Computed properties of LiHg2AlSe4 (I-42m)

LiHg2AlSe4 was modelled from AgHg2AlSe4 (I-42m) by replacing Ag by Li.

VASP relaxed the cell in r2SCAN, with PBE PAW potentials (Li_sv, Al, Se, Hg), a 520 eV cutoff, Gaussian smearing of 0.02 eV. That geometry also served for the hybrid HSE06 (VASP). A copy was also relaxed with PBEsol (VASP) and the machine-learned potential PET-OMat-S.

Computing times, on virtual CPUs of a shared Intel Xeon server
Method | k-points | One run
r2SCAN (VASP) | 6×6×6 | 4 min on 4 CPUs
PBEsol (VASP) | 6×6×6 | 2.5 min on 1 CPU
OFR2 (VASP) | 6×6×6 | 3.6 min on 2 CPUs
B3PW91 (VASP) | 3×3×3 | 2 min on 8 CPUs
HSE06 (VASP) | 3×3×3 | 2.6 min on 8 CPUs
PET-OMat-S | n/a | under 1 s on 1 CPU
One run is the wall time to compute the 8-atom cell from scratch, at fixed geometry with those k-points, plus any analysis of its bands, orbitals and charges, which differs between methods. Semilocal runs correct the energies, forces and stresses of B3PW91 (VASP) and HSE06 (VASP) for a coarse k-mesh, and a single run's time leaves them out.

Spin-orbit coupling is left out of the properties listed below, though the crystal holds Hg. The HSE06 k-mesh is coarse, which can put its gap about 0.1 eV off.

Property | r2SCAN | HSE06 | PBEsol | PET-OMat-S
Band gap (eV) | 1.13 | 1.62 | 0.72 | n/a
Formation energy (eV/atom) | −0.752 | n/a | −0.622 | −0.638
Volume per atom (Å³) | 26.24 | n/a | 25.79 | 27.09
Bulk modulus (GPa) | n/a | n/a | n/a | 38
Harmonic-mean electron mass (m_e) | 0.132 | n/a | 0.096 | n/a
Harmonic-mean hole mass (m_e) | 0.29 | n/a | 0.22 | n/a

In r2SCAN the gap is direct; the valence edge is mainly Se p; the conduction edge is mainly Hg s, Se s and Se p.

At 0 K, PET-OMat-S finds no imaginary vibration in a supercell of 64 atoms.

The crystal is tetragonal (I-42m). Its primitive cell in POSCAR format:
LiHg2AlSe4
1.0
-3.0226 3.0226 5.744
3.0226 -3.0226 5.744
3.0226 3.0226 -5.744
Al Se Li Hg
1 4 1 2
Direct
0.5 0.5 0
0.1517 0.6279 0
0.3721 0.3721 0.5239
0.6279 0.1517 0
0.8483 0.8483 0.4761
0 0 0
0.25 0.75 0.5
0.75 0.25 0.5

Li has 4 Se at 2.57 Å; Al has 4 Se at 2.40 Å; Hg has 4 Se at 2.68 Å.